Relaxed structures: Mg2TiGeO6

Biaxial strain was applied to Mg2TiGeO6 in the (0001) plane. Positive strain is tensile. Indices refer to the conventional cell of the ordered crystal (R3). The atoms and the rest of the lattice relaxed, so that the only stress is the imposed one.

Mg2TiGeO6 (R3), -1.6% biaxial strain in the (0001) plane, relaxed in PBE (VASP):
{"group": "R3", "cell": {"a": 4.982, "c": 14.063}, "sites": [["Ge", "3a", 0, 0, 0.1489], ["Mg", "3a", 0, 0, 0.3572], ["Mg", "3a", 0, 0, 0.6465], ["O", "9b", 0.0133, 0.3731, 0.4203], ["O", "9b", 0.0402, 0.6806, 0.9111], ["Ti", "3a", 0, 0, 0.8532]]}

Mg2TiGeO6 (R3), -0.8% biaxial strain in the (0001) plane, relaxed in PBE (VASP):
{"group": "R3", "cell": {"a": 5.022, "c": 13.99}, "sites": [["Ge", "3a", 0, 0, 0.8513], ["Mg", "3a", 0, 0, 0.3542], ["Mg", "3a", 0, 0, 0.6421], ["O", "9b", 0.015, 0.7079, 0.7556], ["O", "9b", 0.0406, 0.3466, 0.9131], ["Ti", "3a", 0, 0, 0.1464]]}

Mg2TiGeO6 (R3), +0.8% biaxial strain in the (0001) plane, relaxed in PBE (VASP):
{"group": "R3", "cell": {"a": 5.103, "c": 13.853}, "sites": [["Ge", "3a", 0, 0, 0.8518], ["Mg", "3a", 0, 0, 0.3556], ["Mg", "3a", 0, 0, 0.6409], ["O", "9b", 0.0171, 0.7096, 0.7556], ["O", "9b", 0.042, 0.3466, 0.9131], ["Ti", "3a", 0, 0, 0.1456]]}

Mg2TiGeO6 (R3), +1.6% biaxial strain in the (0001) plane, relaxed in PBE (VASP):
{"group": "R3", "cell": {"a": 5.144, "c": 13.787}, "sites": [["Ge", "3a", 0, 0, 0.148], ["Mg", "3a", 0, 0, 0.3596], ["Mg", "3a", 0, 0, 0.6438], ["O", "9b", 0.0133, 0.3759, 0.4203], ["O", "9b", 0.0437, 0.6847, 0.911], ["Ti", "3a", 0, 0, 0.8547]]}

Mg2TiGeO6 (R3), +1.6% biaxial strain in the (0001) plane, other dimensions held, relaxed in PBE (VASP):
{"group": "R3", "cell": {"a": 5.144, "c": 13.921}, "sites": [["Ge", "3a", 0, 0, 0.1482], ["Mg", "3a", 0, 0, 0.3593], ["Mg", "3a", 0, 0, 0.6441], ["O", "9b", 0.0131, 0.3759, 0.4206], ["O", "9b", 0.0438, 0.6852, 0.9108], ["Ti", "3a", 0, 0, 0.8543]]}
